Y2GaPb2As (Amm2)

Y2GaPb2As was modelled from Y2GaSn2Bi (Amm2; itself made from YAlGe by substitution) by replacing Bi by As, then replacing Sn by Pb.

VASP relaxed the cell in PBE, with PBE PAW potentials (Ga_d, As, Y_sv, Pb_d), a 450 eV cutoff, Gaussian smearing of 0.1 eV. A copy was also relaxed with the machine-learned potential PET-MAD-S 1.6.

Computing times, on virtual CPUs of a shared server
Method | k-points | One run
PBE (VASP) | 6×9×9 | 5.4 min on 1 CPU
r2SCAN (VASP) | 6×9×9 | 4 min on 6 CPUs
PET-MAD-S 1.6 | n/a | under 1 s on 1 CPU
One run is the wall time to compute the 6-atom cell from scratch, at fixed geometry with those k-points, plus any analysis of its bands, orbitals and charges, which differs between methods.

The density of states is a broadened average over interpolated bands, and can be 20% or more from the value at the Fermi level itself.

Method | Formation energy (eV/atom) | Volume per atom (Å³) | Density of states at E_F (states/eV per atom)
PBE | −0.512 | 25.81 | 0.42
PET-MAD-S 1.6 | −0.650 | 25.51 | n/a

It has no band gap in PBE, and the states at the Fermi level are mainly Y d and Pb p.

At 0 K, PET-MAD-S 1.6 finds a vibration that is very soft or unstable.

The crystal is orthorhombic (Amm2). Its primitive cell in POSCAR format:
Y2GaPb2As
1.0
6.3024 0 0
0 2.2607 5.4354
0 -2.2607 5.4354
Ga Y Pb As
1 2 2 1
Direct
0 0.3578 0.3578
0 0.6744 0.6744
0.5 0.322 0.322
0.7551 0.9943 0.9943
0.2449 0.9943 0.9943
0.5 0.6571 0.6571